Ta2MnFe (Fm-3m)

The starting structure is a calculated one from the Alexandria database (agm002162827).

Method
r2SCAN: meta-GGA DFT (VASP), gave the structure
PBEsol: plane-wave DFT (GPAW), relaxed for itself
PET-OMat-S: machine-learned potential, relaxed for itself

Computing times, on virtual CPUs of a shared Intel Xeon server
Method | k-points | One run
r2SCAN (VASP) | 11×11×11 | not given
r2SCAN (GPAW) | 11×11×11 | 2.7 min on 8 CPUs
PBEsol (GPAW) | 11×11×11 | 88 s on 6 CPUs
r2SCAN+SOC (VASP) | 11×11×11 | not given
r2SCAN+rVV10 (VASP) | 11×11×11 | not given
mBEEF (VASP) | 11×11×11 | not given
PET-OMat-S | n/a | under 1 s on 1 CPU
PBEsol+DMFT (w2dynamics) | 10×10×10 | not given
One run is the wall time to compute the 4-atom cell from scratch, at fixed geometry with those k-points, plus any analysis of its bands, orbitals and charges, which differs between methods. DMFT's k-points and times are for primitive cells, which can have fewer atoms, and one run covers its bands and all the iterations of its loop.

r2SCAN tends to overstate a metal's moments. The formation energy's elemental references include antiferromagnetic fcc Mn. The density of states is a broadened average over interpolated bands, and can be 20% or more from the value at the Fermi level itself. Bulk Ta2MnFe was computed with parallel spins. At its relaxed geometry under PBEsol, the lower of two antiparallel starts ends within 15 meV per magnetic atom, so the true order is left open. That test may not hold for r2SCAN, which finds much larger moments.

Structure
The crystal is cubic (Fm-3m). Its primitive cell in POSCAR format:
Ta2MnFe
1.0
0 3.0545 3.0545
3.0545 0 3.0545
3.0545 3.0545 0
Mn Fe Ta
1 1 2
Direct
0 0 0
0.5 0.5 0.5
0.25 0.25 0.25
0.75 0.75 0.75

Stability
At 0 K, PBEsol finds no imaginary vibration at the zone centre.

Properties
Property | r2SCAN | PBEsol | PET-OMat-S
Formation energy (eV/atom) | −0.059 | −0.211 | −0.215
Spin moment per atom (μB) | 0.26 | 0.20 | n/a
Volume per atom (Å³) | 14.25 | 13.93 | 14.36
Bulk modulus (GPa) | n/a | 250 | 210
Density of states at E_F (states/eV per atom) | 0.62 | 0.74 | n/a
Shear modulus (GPa) | n/a | 93 | 76

It has no band gap in r2SCAN, and the states at the Fermi level are mainly Fe d, Ta d and Mn d. The hybrid HSE06 in the program VASP has no result, as it failed a test of convergence. Dynamical mean-field theory (PBEsol+DMFT in w2dynamics; U = 6.6 eV and J = 0.82 eV on Fe d; U = 6 eV and J = 0.76 eV on Mn d) describes the paramagnet at 600 K. Such results depend on U and J. The paramagnet is a metal whose quasiparticles are damped, so its mass enhancement is rough. It has a mass enhancement of 2.0 and unscreened d moments of up to 0.8 μB.